Computed properties of BaCaLaNbO6 (Cm)

BaCaLaNbO6 was derived from Ba2LaNbO6 (C2/m) by replacing 50% of the Ba by Ca in an ordered pattern.

Method
We optimised the atoms and lattice with plane-wave r2SCAN in our DFT code, keeping the symmetry. We then ran the hybrid HSE06 (our DFT code) on the result. For comparison we relaxed it with PBEsol (our DFT code).

Computing times, on virtual CPUs of a shared AMD EPYC server
Method | k-points | One run
r2SCAN (our DFT code) | 5×5×5 | 87 s on 1 CPU
PBEsol (our DFT code) | 5×5×5 | 46 s on 1 CPU
r2SCAN+D3(BJ)-ATM (our DFT code) | 5×5×5 | 54 s on 1 CPU
HSE06 (our DFT code) | 3×3×3 | 52 s on 1 CPU
DD-RSH-CAM (our DFT code) | 3×3×3 | 80 s on 1 CPU
RPA@r2SCAN (VASP) | n/a | not given
One run is the wall time to compute the 10-atom cell from scratch, at fixed geometry with those k-points, plus any analysis of its bands, orbitals and charges, which differs between methods. One run of DD-RSH-CAM (our DFT code) leaves out the run for its permittivity. The RPA's time for a cell covers about twenty starts of its program, on the primitive cell and several k-meshes, which count as one run.

A machine-learned potential finds that this structure, once disturbed, distorts and gains at least 9 meV per atom.

Structure
The crystal is monoclinic (Cm). Its primitive cell in fractional coordinates:
a, b, c = 5.918, 5.918, 5.989 Å; α, β, γ = 118.99°, 118.99°, 61.26°
O 0.2806 0.2806 0.145
O 0.725 0.725 0.8066
O 0.8094 0.3036 0.3557
O 0.2181 0.65 0.6788
O 0.65 0.2181 0.6788
O 0.3036 0.8094 0.3557
Nb 0.5014 0.5014 0.5014
Ca 0.25 0.25 0.714
Ba 0.7561 0.7561 0.2638
La 0.0059 0.0059 0.0002

Ba has 5 O at 2.57 to 2.83 Å; Ca has 5 O at 2.39 to 2.44 Å; La has 6 O at 2.36 to 2.42 Å.

Stability
At 0 K, r2SCAN finds it unstable, with imaginary vibration at the zone centre (down to 46i cm⁻¹). The RPA's numerical error is about 5 meV per atom in a crystal with a clear gap and 15 in one without, or at times three times that, so it doesn't resolve smaller differences. In RPA@r2SCAN (VASP), at the r2SCAN geometry, this crystal's formation energy from the elements is −3.201 eV/atom.

Properties
Property | Method and value
Band gap (eV) | r2SCAN gives 3.92, HSE06 gives 4.93, PBEsol gives 3.42
Formation energy (eV/atom) | r2SCAN gives −3.263, PBEsol gives −3.072
Volume per atom (Å³) | r2SCAN gives 15.19, PBEsol gives 14.89
Harmonic-mean electron mass (m_e) | PBEsol gives 1.623
Mean electronic permittivity | r2SCAN gives 4.42, PBEsol gives 4.87

In r2SCAN the valence edge is mainly O p.